Relaxed structures: BiSbTe3

In BiSbTe3 at 1 GPa, every Bi atom was replaced by Sc, Ga or In. Each began in the structure of BiSbTe3, and the atoms and the lattice relaxed at 1 GPa within its symmetry.

ScSbTe3 (Cm), at 1 GPa, relaxed in PBE+D3(BJ) (VASP):
{"group": "Cm", "cell": {"a": 13.883, "b": 3.991, "c": 10.077, "beta": 94.44}, "sites": [["Sb", "2a", 0.0103, 0, 0.8095], ["Sb", "2a", 0.2178, 0, 0.2362], ["Sc", "2a", 0.0038, 0, 0.1393], ["Sc", "2a", 0.2967, 0.5, 0.8153], ["Te", "2a", 0.0552, 0.5, 0.3485], ["Te", "2a", 0.1245, 0.5, 0.9892], ["Te", "2a", 0.1792, 0, 0.6653], ["Te", "2a", 0.3542, 0.5, 0.3407], ["Te", "2a", 0.356, 0, 0.022], ["Te", "2a", 0.4023, 0, 0.6339]]}

GaSbTe3 (Cm), at 1 GPa, relaxed in PBE+D3(BJ) (VASP):
{"group": "Cm", "cell": {"a": 15.214, "b": 4.138, "c": 8.912, "beta": 92.51}, "sites": [["Ga", "2a", 0.2669, 0.5, 0.8161], ["Ga", "2a", 0.4511, 0.5, 0.1943], ["Sb", "2a", 0.0354, 0, 0.8023], ["Sb", "2a", 0.2305, 0, 0.2139], ["Te", "2a", 0.0528, 0.5, 0.337], ["Te", "2a", 0.1301, 0.5, 0.0113], ["Te", "2a", 0.1913, 0, 0.6318], ["Te", "2a", 0.3219, 0.5, 0.3964], ["Te", "2a", 0.3703, 0, 0.9902], ["Te", "2a", 0.4498, 0, 0.6068]]}

InSbTe3 (Cm), at 1 GPa, relaxed in PBE+D3(BJ) (VASP):
{"group": "Cm", "cell": {"a": 18.802, "b": 4.242, "c": 7.526, "beta": 96.17}, "sites": [["In", "2a", 0.049, 0, 0.8545], ["In", "2a", 0.2503, 0, 0.2451], ["Sb", "2a", 0.2501, 0.5, 0.7454], ["Sb", "2a", 0.4511, 0.5, 0.1453], ["Te", "2a", 0.0411, 0.5, 0.3429], ["Te", "2a", 0.1527, 0.5, 0.0512], ["Te", "2a", 0.156, 0, 0.5691], ["Te", "2a", 0.3365, 0.5, 0.4354], ["Te", "2a", 0.3483, 0, 0.9545], ["Te", "2a", 0.4649, 0, 0.6565]]}
